Magnetic moments of ZrCrCo (Amm2)

The starting structure is Materials Project mp-1215305.

Method
VASP relaxed the atoms and the lattice in PBE, with PBE PAW potentials (Cr_pv, Co, Zr_sv), a 520 eV cutoff, Gaussian smearing of 0.1 eV and 3×6×6 k-points along the computed cell's own vectors. The spins are collinear and spin–orbit coupling is left out, so no moment has an orbital part. An atom's moment is the part within a sphere round it, so the atoms' moments needn't add up to the cell's. In a test, a search of spin orders like the one below ended with antiparallel spins for three in four known antiferromagnets, and with parallel ones for seven in eight ferromagnets.

Computing times, on virtual CPUs of a shared Intel Xeon server
Method | k-points | Work | Runs | Total CPU time
PBE (VASP) | 3×6×6 | 1 cell of 12 atoms, relaxed | 6 | 13 h
A total includes any relaxation, mostly from another method's geometry, and further runs for band edges, spin states, other properties or references, whose cells and meshes can differ.

The PBE formation energy is against the pure elements, each relaxed by the same method, and has no fitted corrections. In a test on known compounds, such values lay typically 0.05 eV per atom from measured enthalpies, and over 0.18 in one case of ten. It doesn't show whether the crystal is stable against other compounds.

Structure
The crystal is orthorhombic (Amm2). Its 12-atom cell in JSON:
{"lattice_angstrom": [[8.3181, 0.0, 0.0], [0.0, 2.4878, 4.1665], [0.0, -2.4878, 4.1665]], "species": ["Cr", "Cr", "Cr", "Cr", "Co", "Co", "Co", "Co", "Zr", "Zr", "Zr", "Zr"], "fractional": [[0.5, 0.158, 0.158], [0.0, 0.3398, 0.8346], [0.0, 0.8346, 0.3398], [0.0, 0.8315, 0.8315], [0.7437, 0.0052, 0.0052], [0.2563, 0.0052, 0.0052], [0.5, 0.6544, 0.1604], [0.5, 0.1604, 0.6544], [0.6832, 0.6697, 0.6697], [0.8104, 0.336, 0.336], [0.1896, 0.336, 0.336], [0.3168, 0.6697, 0.6697]]}

Spin moments in μB, in the same order of atoms:
PBE: 0.45 −0.01 −0.01 0.03 0.01 0.01 0.08 0.08 −0.01 0.00 0.00 −0.01

Results
Net spin moment of the 12-atom cell: PBE gives 0.63 μB
Formation energy: PBE gives −0.179 eV/atom
Volume: PBE gives 14.37 Å³ per atom

In PBE the state given has parallel spins, and no gap or one of under 0.1 eV. Its spins started with sizes of 3 μB on Cr and 2.5 μB on Co. The crystal was first relaxed from a start with parallel spins, and two other patterns of signs were then tried at that geometry. The first state is the one given. The nearest other had no atom with a moment of 0.1 μB or more, with a net moment of 0.00 μB for this cell, and lay within 1 meV per atom of Cr of it, above or below. So small a difference leaves the true order open. The relaxation kept the symmetry of the atoms and their starting spins. Any distortions of under 0.02 Å were then averaged out.